Relaxed structures: LaPt4In

One point defect at a time was put into LaPt4In: Pt vacancy; In-on-Pt antisite. The perfect cell has 24 atoms. Its lattice was held, and the atoms relaxed.

LaPt4In (F-43m), relaxed in PBEsol (VASP):
{"group": "F-43m", "cell": {"a": 7.635}, "sites": [["In", "4d", 0.25, 0.25, 0.75], ["La", "4a", 0, 0, 0], ["Pt", "16e", 0.1243, 0.1243, 0.3757]]}

A neutral Pt vacancy in LaPt4In (F-43m), 24-atom cell, relaxed in PBEsol (VASP):
{"group": "R3m", "cell": {"a": 10.798, "c": 13.225}, "sites": [["In", "3a", 0, 0, 0.2639], ["In", "9b", 0.168, 0.336, 0.5781], ["La", "3a", 0, 0, 0.0052], ["La", "9b", 0.1713, 0.3426, 0.3326], ["Pt", "9b", 0.0828, 0.1656, 0.804], ["Pt", "9b", 0.1639, 0.0819, 0.4721], ["Pt", "9b", 0.1822, 0.3644, 0.954], ["Pt", "18c", 0.0813, 0.4138, 0.7807]]}

A neutral In-on-Pt antisite in LaPt4In (F-43m), 24-atom cell, relaxed in PBEsol (VASP):
{"group": "R3m", "cell": {"a": 10.798, "c": 13.225}, "sites": [["In", "3a", 0, 0, 0.242], ["In", "3a", 0, 0, 0.6191], ["In", "9b", 0.1703, 0.3407, 0.5849], ["La", "3a", 0, 0, 0.9994], ["La", "9b", 0.0105, 0.5052, 0.0024], ["Pt", "9b", 0.0173, 0.5087, 0.6264], ["Pt", "9b", 0.0854, 0.1708, 0.7827], ["Pt", "9b", 0.1676, 0.0838, 0.4536], ["Pt", "18c", 0.0842, 0.417, 0.7983]]}
